Relaxed structures: PdNi2Ge2Si

In PdNi2Ge2Si, a fraction x of the Pd atoms was replaced by Ir. Every composition used one cell of 12 atoms with 2 of these sites, and the atoms and the lattice relaxed.

PdNi2Ge2Si (P4mm), relaxed in r2SCAN (our DFT code):
{"group": "P4mm", "cell": {"a": 3.847, "c": 5.644}, "sites": [["Ge", "1a", 0, 0, 0.28], ["Ge", "1b", 0.5, 0.5, 0.6979], ["Ni", "2c", 0, 0.5, 0.0273], ["Pd", "1a", 0, 0, 0.7077], ["Si", "1b", 0.5, 0.5, 0.2598]]}

PdNi2Ge2Si (P4mm), relaxed in PBEsol (our DFT code):
{"group": "P4mm", "cell": {"a": 3.82, "c": 5.654}, "sites": [["Ge", "1a", 0, 0, 0.2828], ["Ge", "1b", 0.5, 0.5, 0.6976], ["Ni", "2c", 0, 0.5, 0.0258], ["Pd", "1a", 0, 0, 0.7075], ["Si", "1b", 0.5, 0.5, 0.2606]]}

PdNi2Ge2Si (P4mm), relaxed in vdW-DF-cx (VASP):
{"group": "P4mm", "cell": {"a": 3.845, "c": 5.687}, "sites": [["Ge", "1a", 0, 0, 0.2845], ["Ge", "1b", 0.5, 0.5, 0.6966], ["Ni", "2c", 0, 0.5, 0.0255], ["Pd", "1a", 0, 0, 0.7093], ["Si", "1b", 0.5, 0.5, 0.2586]]}

PdNi2Ge2Si (P4mm), relaxed in OFR2 (VASP):
{"group": "P4mm", "cell": {"a": 3.831, "c": 5.637}, "sites": [["Ge", "1a", 0, 0, 0.698], ["Ge", "1b", 0.5, 0.5, 0.2811], ["Ni", "2c", 0, 0.5, 0.0264], ["Pd", "1b", 0.5, 0.5, 0.7078], ["Si", "1a", 0, 0, 0.2604]]}

PdNi2Ge2Si (P4mm), relaxed in r2SCAN+rVV10 (our DFT code):
{"group": "P4mm", "cell": {"a": 3.829, "c": 5.638}, "sites": [["Ge", "1a", 0, 0, 0.2804], ["Ge", "1b", 0.5, 0.5, 0.698], ["Ni", "2c", 0, 0.5, 0.0266], ["Pd", "1a", 0, 0, 0.7074], ["Si", "1b", 0.5, 0.5, 0.2609]]}

PdNi2Ge2Si (P4mm), relaxed in HSE06 (our DFT code):
{"group": "P4mm", "cell": {"a": 3.843, "c": 5.632}, "sites": [["Ge", "1a", 0, 0, 0.6967], ["Ge", "1b", 0.5, 0.5, 0.2795], ["Ni", "2c", 0, 0.5, 0.029], ["Pd", "1b", 0.5, 0.5, 0.7062], ["Si", "1a", 0, 0, 0.2596]]}

PdNi2Ge2Si (P4mm), relaxed in LDA (SIESTA):
{"group": "P4mm", "cell": {"a": 3.797, "c": 5.605}, "sites": [["Ge", "1a", 0, 0, 0.6972], ["Ge", "1b", 0.5, 0.5, 0.2822], ["Ni", "2c", 0, 0.5, 0.0261], ["Pd", "1b", 0.5, 0.5, 0.7096], ["Si", "1a", 0, 0, 0.2589]]}

IrPdNi4Ge4Si2 (I4mm), relaxed in PBEsol (our DFT code):
{"group": "I4mm", "cell": {"a": 5.342, "c": 11.47}, "sites": [["Ge", "2a", 0, 0, 0.1455], ["Ge", "2a", 0, 0, 0.6462], ["Ge", "4b", 0, 0.5, 0.3418], ["Ir", "2a", 0, 0, 0.3567], ["Ni", "8c", 0.2478, 0.2478, 0.5136], ["Pd", "2a", 0, 0, 0.8565], ["Si", "4b", 0, 0.5, 0.1285]]}

IrPdNi4Ge4Si2 (I4mm), relaxed in vdW-DF-cx (VASP):
{"group": "I4mm", "cell": {"a": 5.375, "c": 11.548}, "sites": [["Ge", "2a", 0, 0, 0.1463], ["Ge", "2a", 0, 0, 0.6473], ["Ge", "4b", 0, 0.5, 0.3412], ["Ir", "2a", 0, 0, 0.3574], ["Ni", "8c", 0.2476, 0.2476, 0.5135], ["Pd", "2a", 0, 0, 0.8575], ["Si", "4b", 0, 0.5, 0.1276]]}

IrPdNi4Ge4Si2 (I4mm), relaxed in OFR2 (VASP):
{"group": "I4mm", "cell": {"a": 5.355, "c": 11.444}, "sites": [["Ge", "2a", 0, 0, 0.1451], ["Ge", "2a", 0, 0, 0.645], ["Ge", "4b", 0, 0.5, 0.3417], ["Ir", "2a", 0, 0, 0.3571], ["Ni", "8c", 0.2482, 0.2482, 0.514], ["Pd", "2a", 0, 0, 0.8563], ["Si", "4b", 0, 0.5, 0.1285]]}

IrPdNi4Ge4Si2 (I4mm), relaxed in r2SCAN+rVV10 (our DFT code):
{"group": "I4mm", "cell": {"a": 5.353, "c": 11.432}, "sites": [["Ge", "2a", 0, 0, 0.1449], ["Ge", "2a", 0, 0, 0.6446], ["Ge", "4b", 0, 0.5, 0.3419], ["Ir", "2a", 0, 0, 0.3569], ["Ni", "8c", 0.2481, 0.2481, 0.5141], ["Pd", "2a", 0, 0, 0.8561], ["Si", "4b", 0, 0.5, 0.1287]]}

IrPdNi4Ge4Si2 (I4mm), relaxed in HSE06 (our DFT code):
{"group": "I4mm", "cell": {"a": 5.358, "c": 11.452}, "sites": [["Ge", "2a", 0, 0, 0.1452], ["Ge", "2a", 0, 0, 0.644], ["Ge", "4b", 0, 0.5, 0.3409], ["Ir", "2a", 0, 0, 0.3564], ["Ni", "8c", 0.2482, 0.2482, 0.5153], ["Pd", "2a", 0, 0, 0.8551], ["Si", "4b", 0, 0.5, 0.1282]]}

IrPdNi4Ge4Si2 (I4mm), relaxed in LDA (SIESTA):
{"group": "I4mm", "cell": {"a": 5.31, "c": 11.372}, "sites": [["Ge", "2a", 0, 0, 0.1452], ["Ge", "2a", 0, 0, 0.6457], ["Ge", "4b", 0, 0.5, 0.3415], ["Ir", "2a", 0, 0, 0.3583], ["Ni", "8c", 0.2479, 0.2479, 0.5137], ["Pd", "2a", 0, 0, 0.8575], ["Si", "4b", 0, 0.5, 0.1277]]}

IrNi2Ge2Si (P4mm), relaxed in r2SCAN (our DFT code):
{"group": "P4mm", "cell": {"a": 3.765, "c": 5.785}, "sites": [["Ge", "1a", 0, 0, 0.2976], ["Ge", "1b", 0.5, 0.5, 0.6715], ["Ir", "1a", 0, 0, 0.7181], ["Ni", "2c", 0, 0.5, 0.0296], ["Si", "1b", 0.5, 0.5, 0.2536]]}

IrNi2Ge2Si (P4mm), relaxed in PBEsol (our DFT code):
{"group": "P4mm", "cell": {"a": 3.745, "c": 5.797}, "sites": [["Ge", "1a", 0, 0, 0.6718], ["Ge", "1b", 0.5, 0.5, 0.2997], ["Ir", "1b", 0.5, 0.5, 0.7183], ["Ni", "2c", 0, 0.5, 0.0281], ["Si", "1a", 0, 0, 0.254]]}

IrNi2Ge2Si (P4mm), relaxed in vdW-DF-cx (VASP):
{"group": "P4mm", "cell": {"a": 3.768, "c": 5.84}, "sites": [["Ge", "1a", 0, 0, 0.3016], ["Ge", "1b", 0.5, 0.5, 0.6706], ["Ir", "1a", 0, 0, 0.7199], ["Ni", "2c", 0, 0.5, 0.0279], ["Si", "1b", 0.5, 0.5, 0.2523]]}

IrNi2Ge2Si (P4mm), relaxed in OFR2 (VASP):
{"group": "P4mm", "cell": {"a": 3.753, "c": 5.785}, "sites": [["Ge", "1a", 0, 0, 0.6711], ["Ge", "1b", 0.5, 0.5, 0.2983], ["Ir", "1b", 0.5, 0.5, 0.7185], ["Ni", "2c", 0, 0.5, 0.0291], ["Si", "1a", 0, 0, 0.2539]]}

IrNi2Ge2Si (P4mm), relaxed in r2SCAN+rVV10 (our DFT code):
{"group": "P4mm", "cell": {"a": 3.751, "c": 5.772}, "sites": [["Ge", "1a", 0, 0, 0.2975], ["Ge", "1b", 0.5, 0.5, 0.6722], ["Ir", "1a", 0, 0, 0.7179], ["Ni", "2c", 0, 0.5, 0.029], ["Si", "1b", 0.5, 0.5, 0.2544]]}

IrNi2Ge2Si (P4mm), relaxed in LDA (SIESTA):
{"group": "P4mm", "cell": {"a": 3.72, "c": 5.756}, "sites": [["Ge", "1a", 0, 0, 0.6703], ["Ge", "1b", 0.5, 0.5, 0.2993], ["Ir", "1b", 0.5, 0.5, 0.7215], ["Ni", "2c", 0, 0.5, 0.0283], ["Si", "1a", 0, 0, 0.2522]]}
